Relaxed structures: Au2Bi

In Au2Bi, every Au atom was replaced by Li, Cd, In or Hg. Each began in the structure of Au2Bi, and the atoms and the lattice relaxed within its symmetry.

Li2Bi (Fd-3m), unstable to distortion according to a learned potential, relaxed in PBE (VASP):
{"group": "Fd-3m", "origin": 2, "cell": {"a": 7.994}, "sites": [["Bi", "8b", 0.125, 0.125, 0.625], ["Li", "16c", 0, 0, 0]]}

Cd2Bi (Fd-3m), unstable to distortion according to a learned potential, relaxed in PBE (VASP):
{"group": "Fd-3m", "origin": 2, "cell": {"a": 8.553}, "sites": [["Bi", "8b", 0.125, 0.125, 0.625], ["Cd", "16c", 0, 0, 0]]}

In2Bi (Fd-3m), unstable to distortion according to a learned potential, relaxed in PBE (VASP):
{"group": "Fd-3m", "origin": 2, "cell": {"a": 8.934}, "sites": [["Bi", "8b", 0.125, 0.125, 0.625], ["In", "16c", 0, 0, 0]]}

Li2Bi (Fd-3m), held on the lattice of Au2Bi, relaxed in PBE (VASP):
{"group": "Fd-3m", "origin": 2, "cell": {"a": 8.08}, "sites": [["Bi", "8b", 0.125, 0.125, 0.625], ["Li", "16c", 0, 0, 0]]}
